Relaxed structures: YNi3Si2

In YNi3Si2, a fraction x of the Y atoms was replaced by Er. Every composition used one cell of 12 atoms with 2 of these sites, and the atoms and the lattice relaxed.

YNi3Si2 (P6/mmm), relaxed in PBEsol (our DFT code):
{"group": "P6/mmm", "cell": {"a": 5.109, "c": 3.597}, "sites": [["Ni", "3g", 0, 0.5, 0.5], ["Si", "2c", "1/3", "2/3", 0], ["Y", "1a", 0, 0, 0]]}

YNi3Si2 (P6/mmm), relaxed in PBEsol+U (VASP):
{"group": "P6/mmm", "cell": {"a": 5.109, "c": 3.599}, "sites": [["Ni", "3g", 0, 0.5, 0.5], ["Si", "2c", "1/3", "2/3", 0], ["Y", "1a", 0, 0, 0]]}

YNi3Si2 (P6/mmm), relaxed in r2SCAN (VASP):
{"group": "P6/mmm", "cell": {"a": 5.143, "c": 3.594}, "sites": [["Ni", "3g", 0, 0.5, 0.5], ["Si", "2c", "1/3", "2/3", 0], ["Y", "1a", 0, 0, 0]]}

YNi3Si2 (P6/mmm), relaxed in r2SCAN-L (VASP):
{"group": "P6/mmm", "cell": {"a": 5.156, "c": 3.606}, "sites": [["Ni", "3g", 0, 0.5, 0.5], ["Si", "2c", "1/3", "2/3", 0], ["Y", "1a", 0, 0, 0]]}

YErNi6Si4 (P6/mmm), spin-polarized, not the ground state, relaxed in r2SCAN (VASP) (doubtful):
{"group": "P6/mmm", "cell": {"a": 5.124, "c": 7.213}, "sites": [["Er", "1a", 0, 0, 0], ["Ni", "6i", 0, 0.5, 0.2503], ["Si", "2c", "1/3", "2/3", 0], ["Si", "2d", "1/3", "2/3", 0.5], ["Y", "1b", 0, 0, 0.5]]}

YErNi6Si4 (P6/mmm), spin-polarized, not the ground state, relaxed in HSE06 (our DFT code) (doubtful):
{"group": "P6/mmm", "cell": {"a": 5.162, "c": 7.176}, "sites": [["Er", "1a", 0, 0, 0], ["Ni", "6i", 0, 0.5, 0.2509], ["Si", "2c", "1/3", "2/3", 0], ["Si", "2d", "1/3", "2/3", 0.5], ["Y", "1b", 0, 0, 0.5]]}

ErNi3Si2 (P6/mmm), spin-polarized, relaxed in PBEsol (our DFT code):
{"group": "P6/mmm", "cell": {"a": 5.07, "c": 3.618}, "sites": [["Er", "1a", 0, 0, 0], ["Ni", "3g", 0, 0.5, 0.5], ["Si", "2c", "1/3", "2/3", 0]]}

ErNi3Si2 (P6/mmm), spin-polarized, relaxed in r2SCAN (VASP):
{"group": "P6/mmm", "cell": {"a": 5.106, "c": 3.612}, "sites": [["Er", "1a", 0, 0, 0], ["Ni", "3g", 0, 0.5, 0.5], ["Si", "2c", "1/3", "2/3", 0]]}

ErNi3Si2 (P6/mmm), spin-polarized, relaxed in HSE06 (our DFT code) (doubtful):
{"group": "P6/mmm", "cell": {"a": 5.161, "c": 3.597}, "sites": [["Er", "1a", 0, 0, 0], ["Ni", "3g", 0, 0.5, 0.5], ["Si", "2c", "1/3", "2/3", 0]]}
